Relaxed structures: In2Ga4As5Sb

A uniaxial stress strained In2Ga4As5Sb along [11-20]. Positive strain is tensile. Indices refer to the conventional cell of the ordered crystal (P3m1). The atoms and the rest of the lattice relaxed, so that the only stress is the imposed one.

In2Ga4As5Sb (P3m1), relaxed in PBE+D3 (VASP):
{"group": "P3m1", "cell": {"a": 4.185, "c": 20.669}, "sites": [["As", "1a", 0, 0, 0.1314], ["As", "1b", "1/3", "2/3", 0.288], ["As", "1b", "1/3", "2/3", 0.7984], ["As", "1c", "2/3", "1/3", 0.4446], ["As", "1c", "2/3", "1/3", 0.9744], ["Ga", "1a", 0, 0, 0.0115], ["Ga", "1a", 0, 0, 0.4812], ["Ga", "1b", "1/3", "2/3", 0.168], ["Ga", "1c", "2/3", "1/3", 0.3243], ["In", "1b", "1/3", "2/3", 0.6717], ["In", "1c", "2/3", "1/3", 0.8463], ["Sb", "1a", 0, 0, 0.6101]]}

In2Ga4As5Sb (P3m1), relaxed in PBE (SIESTA):
{"group": "P3m1", "cell": {"a": 4.248, "c": 20.938}, "sites": [["As", "1a", 0, 0, 0.1312], ["As", "1b", "1/3", "2/3", 0.288], ["As", "1b", "1/3", "2/3", 0.7985], ["As", "1c", "2/3", "1/3", 0.445], ["As", "1c", "2/3", "1/3", 0.9741], ["Ga", "1a", 0, 0, 0.0113], ["Ga", "1a", 0, 0, 0.4816], ["Ga", "1b", "1/3", "2/3", 0.168], ["Ga", "1c", "2/3", "1/3", 0.3245], ["In", "1b", "1/3", "2/3", 0.6715], ["In", "1c", "2/3", "1/3", 0.8458], ["Sb", "1a", 0, 0, 0.6106]]}

In2Ga4As5Sb (P3m1), -2% uniaxial strain along [11-20], relaxed in r2SCAN (VASP):
{"group": "Cm", "cell": {"a": 7.251, "b": 4.078, "c": 20.621, "beta": 90.43}, "sites": [["As", "2a", 0.1652, 0.5, 0.2017], ["As", "2a", 0.1654, 0.5, 0.7124], ["As", "2a", 0.3329, 0, 0.0253], ["As", "2a", 0.3331, 0, 0.556], ["As", "2a", 0.499, 0.5, 0.8687], ["Ga", "2a", 0.001, 0, 0.9878], ["Ga", "2a", 0.0012, 0, 0.5192], ["Ga", "2a", 0.167, 0.5, 0.8317], ["Ga", "2a", 0.3334, 0, 0.6757], ["In", "2a", 0.1684, 0.5, 0.3279], ["In", "2a", 0.3345, 0, 0.1531], ["Sb", "2a", 0.4989, 0.5, 0.3906]]}

In2Ga4As5Sb (P3m1), -2% uniaxial strain along [11-20], relaxed in PBEsol (GPAW):
{"group": "Cm", "cell": {"a": 7.256, "b": 4.077, "c": 20.586, "beta": 90.47}, "sites": [["As", "2a", 0.1648, 0.5, 0.2019], ["As", "2a", 0.1659, 0.5, 0.7121], ["As", "2a", 0.3319, 0, 0.0263], ["As", "2a", 0.333, 0, 0.555], ["As", "2a", 0.4989, 0.5, 0.869], ["Ga", "2a", 0.0002, 0, 0.9888], ["Ga", "2a", 0.0014, 0, 0.5182], ["Ga", "2a", 0.1673, 0.5, 0.832], ["Ga", "2a", 0.3343, 0, 0.6753], ["In", "2a", 0.1689, 0.5, 0.3277], ["In", "2a", 0.3342, 0, 0.1537], ["Sb", "2a", 0.4992, 0.5, 0.3898]]}

In2Ga4As5Sb (P3m1), -2% uniaxial strain along [11-20], relaxed in PBE (SIESTA):
{"group": "Cm", "cell": {"a": 7.408, "b": 4.163, "c": 21.003, "beta": 90.44}, "sites": [["As", "2a", 0.1651, 0.5, 0.2016], ["As", "2a", 0.1661, 0.5, 0.7123], ["As", "2a", 0.3321, 0, 0.0258], ["As", "2a", 0.333, 0, 0.5553], ["As", "2a", 0.499, 0.5, 0.8689], ["Ga", "2a", 0.0001, 0, 0.9884], ["Ga", "2a", 0.0011, 0, 0.5187], ["Ga", "2a", 0.1671, 0.5, 0.832], ["Ga", "2a", 0.3342, 0, 0.6755], ["In", "2a", 0.1688, 0.5, 0.328], ["In", "2a", 0.3344, 0, 0.1535], ["Sb", "2a", 0.4991, 0.5, 0.3899]]}

In2Ga4As5Sb (P3m1), -1% uniaxial strain along [11-20], relaxed in r2SCAN (VASP):
{"group": "Cm", "cell": {"a": 7.229, "b": 4.12, "c": 20.586, "beta": 90.22}, "sites": [["As", "2a", 0.1659, 0.5, 0.2016], ["As", "2a", 0.1663, 0.5, 0.7123], ["As", "2a", 0.3328, 0, 0.0253], ["As", "2a", 0.3331, 0, 0.5558], ["As", "2a", 0.4995, 0.5, 0.8686], ["Ga", "2a", 0.0002, 0, 0.988], ["Ga", "2a", 0.0005, 0, 0.5192], ["Ga", "2a", 0.1668, 0.5, 0.8318], ["Ga", "2a", 0.3337, 0, 0.6758], ["In", "2a", 0.1677, 0.5, 0.328], ["In", "2a", 0.3338, 0, 0.1533], ["Sb", "2a", 0.4996, 0.5, 0.3904]]}

In2Ga4As5Sb (P3m1), -1% uniaxial strain along [11-20], relaxed in PBEsol (GPAW):
{"group": "Cm", "cell": {"a": 7.229, "b": 4.118, "c": 20.553, "beta": 90.23}, "sites": [["As", "2a", 0.1658, 0.5, 0.2018], ["As", "2a", 0.1663, 0.5, 0.712], ["As", "2a", 0.3327, 0, 0.0264], ["As", "2a", 0.3331, 0, 0.5548], ["As", "2a", 0.4995, 0.5, 0.869], ["Ga", "2a", 0.0001, 0, 0.989], ["Ga", "2a", 0.0006, 0, 0.5181], ["Ga", "2a", 0.167, 0.5, 0.8321], ["Ga", "2a", 0.3338, 0, 0.6753], ["In", "2a", 0.1677, 0.5, 0.328], ["In", "2a", 0.3338, 0, 0.1541], ["Sb", "2a", 0.4996, 0.5, 0.3895]]}

In2Ga4As5Sb (P3m1), -1% uniaxial strain along [11-20], relaxed in PBE (SIESTA):
{"group": "Cm", "cell": {"a": 7.381, "b": 4.206, "c": 20.972, "beta": 90.22}, "sites": [["As", "2a", 0.166, 0.5, 0.2016], ["As", "2a", 0.1666, 0.5, 0.7121], ["As", "2a", 0.3327, 0, 0.0259], ["As", "2a", 0.333, 0, 0.5552], ["As", "2a", 0.4995, 0.5, 0.8689], ["Ga", "2a", 0.0003, 0, 0.5184], ["Ga", "2a", 0.1669, 0.5, 0.832], ["Ga", "2a", 0.334, 0, 0.6755], ["Ga", "2a", 0.5, 0.5, 0.9886], ["In", "2a", 0.1676, 0.5, 0.3283], ["In", "2a", 0.3339, 0, 0.1539], ["Sb", "2a", 0.4996, 0.5, 0.3896]]}

In2Ga4As5Sb (P3m1), +1% uniaxial strain along [11-20], relaxed in r2SCAN (VASP):
{"group": "Cm", "cell": {"a": 7.186, "b": 4.203, "c": 20.514, "beta": 90.22}, "sites": [["As", "2a", 0.166, 0.5, 0.0252], ["As", "2a", 0.1666, 0.5, 0.5555], ["As", "2a", 0.3327, 0, 0.2013], ["As", "2a", 0.3329, 0, 0.7121], ["As", "2a", 0.4995, 0.5, 0.8685], ["Ga", "2a", 0.0007, 0, 0.5192], ["Ga", "2a", 0.1669, 0.5, 0.6759], ["Ga", "2a", 0.3335, 0, 0.832], ["Ga", "2a", 0.5, 0.5, 0.9883], ["In", "2a", 0.1673, 0.5, 0.1538], ["In", "2a", 0.3344, 0, 0.3284], ["Sb", "2a", 0.4997, 0.5, 0.3899]]}

In2Ga4As5Sb (P3m1), +1% uniaxial strain along [11-20], relaxed in PBEsol (GPAW):
{"group": "Cm", "cell": {"a": 7.181, "b": 4.201, "c": 20.478, "beta": 90.24}, "sites": [["As", "2a", 0.166, 0.5, 0.0263], ["As", "2a", 0.1664, 0.5, 0.5546], ["As", "2a", 0.3325, 0, 0.2016], ["As", "2a", 0.333, 0, 0.7117], ["As", "2a", 0.4995, 0.5, 0.8688], ["Ga", "2a", 0.0001, 0, 0.9893], ["Ga", "2a", 0.0006, 0, 0.5182], ["Ga", "2a", 0.1671, 0.5, 0.6755], ["Ga", "2a", 0.3336, 0, 0.8323], ["In", "2a", 0.1671, 0.5, 0.1545], ["In", "2a", 0.3344, 0, 0.3283], ["Sb", "2a", 0.4997, 0.5, 0.3891]]}

In2Ga4As5Sb (P3m1), +1% uniaxial strain along [11-20], relaxed in PBE (SIESTA):
{"group": "Cm", "cell": {"a": 7.336, "b": 4.291, "c": 20.904, "beta": 90.22}, "sites": [["As", "2a", 0.1661, 0.5, 0.0259], ["As", "2a", 0.1662, 0.5, 0.5549], ["As", "2a", 0.3326, 0, 0.2014], ["As", "2a", 0.3332, 0, 0.7119], ["As", "2a", 0.4997, 0.5, 0.8688], ["Ga", "2a", 0, 0, 0.9889], ["Ga", "2a", 0.0001, 0, 0.5184], ["Ga", "2a", 0.1672, 0.5, 0.6756], ["Ga", "2a", 0.3337, 0, 0.8322], ["In", "2a", 0.1671, 0.5, 0.1544], ["In", "2a", 0.3343, 0, 0.3286], ["Sb", "2a", 0.4996, 0.5, 0.3891]]}

In2Ga4As5Sb (P3m1), +2% uniaxial strain along [11-20], relaxed in r2SCAN (VASP):
{"group": "Cm", "cell": {"a": 7.163, "b": 4.245, "c": 20.482, "beta": 90.46}, "sites": [["As", "2a", 0.165, 0.5, 0.0252], ["As", "2a", 0.1661, 0.5, 0.5554], ["As", "2a", 0.3317, 0, 0.2012], ["As", "2a", 0.3334, 0, 0.712], ["As", "2a", 0.4994, 0.5, 0.8684], ["Ga", "2a", 0.0006, 0, 0.5192], ["Ga", "2a", 0.1682, 0.5, 0.6759], ["Ga", "2a", 0.3342, 0, 0.8321], ["Ga", "2a", 0.4995, 0.5, 0.9885], ["In", "2a", 0.1676, 0.5, 0.154], ["In", "2a", 0.3352, 0, 0.3285], ["Sb", "2a", 0.4991, 0.5, 0.3897]]}

In2Ga4As5Sb (P3m1), +2% uniaxial strain along [11-20], relaxed in PBEsol (GPAW):
{"group": "Cm", "cell": {"a": 7.158, "b": 4.243, "c": 20.441, "beta": 90.5}, "sites": [["As", "2a", 0.1654, 0.5, 0.0262], ["As", "2a", 0.1661, 0.5, 0.5544], ["As", "2a", 0.3317, 0, 0.2014], ["As", "2a", 0.3326, 0, 0.7116], ["As", "2a", 0.499, 0.5, 0.8687], ["Ga", "2a", 0.0002, 0, 0.9894], ["Ga", "2a", 0.0011, 0, 0.5183], ["Ga", "2a", 0.1675, 0.5, 0.6756], ["Ga", "2a", 0.3339, 0, 0.8324], ["In", "2a", 0.1676, 0.5, 0.1546], ["In", "2a", 0.3354, 0, 0.3285], ["Sb", "2a", 0.4993, 0.5, 0.3889]]}

In2Ga4As5Sb (P3m1), +2% uniaxial strain along [11-20], relaxed in PBE+D3 (VASP):
{"group": "Cm", "cell": {"a": 7.202, "b": 4.269, "c": 20.599, "beta": 90.5}, "sites": [["As", "2a", 0.1655, 0.5, 0.0254], ["As", "2a", 0.1664, 0.5, 0.5551], ["As", "2a", 0.3316, 0, 0.2013], ["As", "2a", 0.3328, 0, 0.7119], ["As", "2a", 0.4992, 0.5, 0.8684], ["Ga", "2a", 0.0002, 0, 0.9887], ["Ga", "2a", 0.0012, 0, 0.5191], ["Ga", "2a", 0.1676, 0.5, 0.676], ["Ga", "2a", 0.3339, 0, 0.8323], ["In", "2a", 0.1674, 0.5, 0.1539], ["In", "2a", 0.3353, 0, 0.3284], ["Sb", "2a", 0.4991, 0.5, 0.3896]]}

In2Ga4As5Sb (P3m1), +2% uniaxial strain along [11-20], relaxed in PBE (SIESTA):
{"group": "Cm", "cell": {"a": 7.314, "b": 4.333, "c": 20.869, "beta": 90.45}, "sites": [["As", "2a", 0.1655, 0.5, 0.0258], ["As", "2a", 0.1661, 0.5, 0.5547], ["As", "2a", 0.332, 0, 0.2013], ["As", "2a", 0.3327, 0, 0.7118], ["As", "2a", 0.4993, 0.5, 0.8687], ["Ga", "2a", 0, 0, 0.989], ["Ga", "2a", 0.0007, 0, 0.5185], ["Ga", "2a", 0.1673, 0.5, 0.6757], ["Ga", "2a", 0.3339, 0, 0.8323], ["In", "2a", 0.1677, 0.5, 0.1545], ["In", "2a", 0.3354, 0, 0.3287], ["Sb", "2a", 0.4994, 0.5, 0.3889]]}

In2Ga4As5Sb (P3m1), +2% uniaxial strain along [11-20], other dimensions held, relaxed in r2SCAN (VASP):
{"group": "Cm", "cell": {"a": 7.208, "b": 4.245, "c": 20.552, "beta": 90.0}, "sites": [["As", "2a", 0.1648, 0.5, 0.9747], ["As", "2a", 0.1668, 0.5, 0.4447], ["As", "2a", 0.3313, 0, 0.7988], ["As", "2a", 0.3337, 0, 0.288], ["As", "2a", 0.4995, 0.5, 0.1315], ["Ga", "2a", 0.0013, 0, 0.4809], ["Ga", "2a", 0.1683, 0.5, 0.3241], ["Ga", "2a", 0.3341, 0, 0.1679], ["Ga", "2a", 0.4993, 0.5, 0.0115], ["In", "2a", 0.167, 0.5, 0.846], ["In", "2a", 0.335, 0, 0.6715], ["Sb", "2a", 0.4989, 0.5, 0.6105]]}

In2Ga4As5Sb (P3m1), +2% uniaxial strain along [11-20], other dimensions held, relaxed in PBEsol (GPAW):
{"group": "Cm", "cell": {"a": 7.205, "b": 4.243, "c": 20.515, "beta": 90.0}, "sites": [["As", "2a", 0.1648, 0.5, 0.9737], ["As", "2a", 0.1672, 0.5, 0.4456], ["As", "2a", 0.3315, 0, 0.7985], ["As", "2a", 0.333, 0, 0.2884], ["As", "2a", 0.499, 0.5, 0.1312], ["Ga", "2a", 0.002, 0, 0.4819], ["Ga", "2a", 0.1678, 0.5, 0.3245], ["Ga", "2a", 0.3338, 0, 0.1676], ["Ga", "2a", 0.4996, 0.5, 0.0106], ["In", "2a", 0.1672, 0.5, 0.8452], ["In", "2a", 0.3351, 0, 0.6715], ["Sb", "2a", 0.499, 0.5, 0.6113]]}

In2Ga4As5Sb (P3m1), +2% uniaxial strain along [11-20], other dimensions held, relaxed in PBE (SIESTA):
{"group": "Cm", "cell": {"a": 7.358, "b": 4.333, "c": 20.937, "beta": 90.0}, "sites": [["As", "2a", 0.1651, 0.5, 0.974], ["As", "2a", 0.167, 0.5, 0.4453], ["As", "2a", 0.3316, 0, 0.7987], ["As", "2a", 0.3332, 0, 0.2882], ["As", "2a", 0.4993, 0.5, 0.1312], ["Ga", "2a", 0.0016, 0, 0.4817], ["Ga", "2a", 0.1677, 0.5, 0.3244], ["Ga", "2a", 0.3339, 0, 0.1677], ["Ga", "2a", 0.4996, 0.5, 0.0109], ["In", "2a", 0.1672, 0.5, 0.8453], ["In", "2a", 0.335, 0, 0.6713], ["Sb", "2a", 0.499, 0.5, 0.6113]]}
